Relaxed structures: BaCaAu2Sb2

In BaCaAu2Sb2, a fraction x of the Sb atoms was replaced by Bi. Every composition used one cell of 12 atoms with 4 of these sites, and the atoms and the lattice relaxed.

BaCaAu2Sb2 (C2/m), relaxed in r2SCAN (VASP):
{"group": "C2/m", "cell": {"a": 8.171, "b": 4.72, "c": 8.771, "beta": 90.02}, "sites": [["Au", "4i", 0.1668, 0.5, 0.7106], ["Ba", "2a", 0, 0, 0], ["Ca", "2c", 0, 0, 0.5], ["Sb", "4i", 0.1666, 0.5, 0.2646]]}

BaCaAu2Sb2 (C2/m), relaxed in PBEsol (VASP):
{"group": "C2/m", "cell": {"a": 8.112, "b": 4.685, "c": 8.535, "beta": 90.02}, "sites": [["Au", "4i", 0.1668, 0.5, 0.7071], ["Ba", "2a", 0, 0, 0], ["Ca", "2c", 0, 0, 0.5], ["Sb", "4i", 0.1666, 0.5, 0.2639]]}

BaCaAu2Bi2 (C2/m), relaxed in r2SCAN (VASP):
{"group": "C2/m", "cell": {"a": 8.404, "b": 4.852, "c": 8.758, "beta": 90.01}, "sites": [["Au", "4i", 0.1666, 0.5, 0.7007], ["Ba", "2a", 0, 0, 0], ["Bi", "4i", 0.1666, 0.5, 0.2604], ["Ca", "2c", 0, 0, 0.5]]}
